Relaxed structures: GaAs

A uniaxial stress strained GaAs along [110]. Positive strain is tensile. The atoms and the rest of the lattice relaxed, so that the only stress is the imposed one.

GaAs (F-43m), +1.5% uniaxial strain along [110], relaxed in PBE (VASP):
{"group": "Imm2", "cell": {"a": 4.063, "b": 4.125, "c": 5.712}, "sites": [["As", "2b", 0, 0.5, 0.751], ["Ga", "2a", 0, 0, 0.999]]}

GaAs (F-43m), +3% uniaxial strain along [110], relaxed in PBE (VASP):
{"group": "Imm2", "cell": {"a": 4.064, "b": 4.186, "c": 5.676}, "sites": [["As", "2b", 0, 0.5, 0.7518], ["Ga", "2a", 0, 0, 0.9982]]}

GaAs (F-43m), +4.5% uniaxial strain along [110], relaxed in PBE (VASP):
{"group": "Imm2", "cell": {"a": 4.064, "b": 4.247, "c": 5.639}, "sites": [["As", "2b", 0, 0.5, 0.7527], ["Ga", "2a", 0, 0, 0.9973]]}

GaAs (F-43m), +4.5% uniaxial strain along [110], other dimensions held, relaxed in PBE (VASP):
{"group": "Imm2", "cell": {"a": 4.064, "b": 4.247, "c": 5.748}, "sites": [["As", "2b", 0, 0.5, 0.2475], ["Ga", "2a", 0, 0, 0.0025]]}
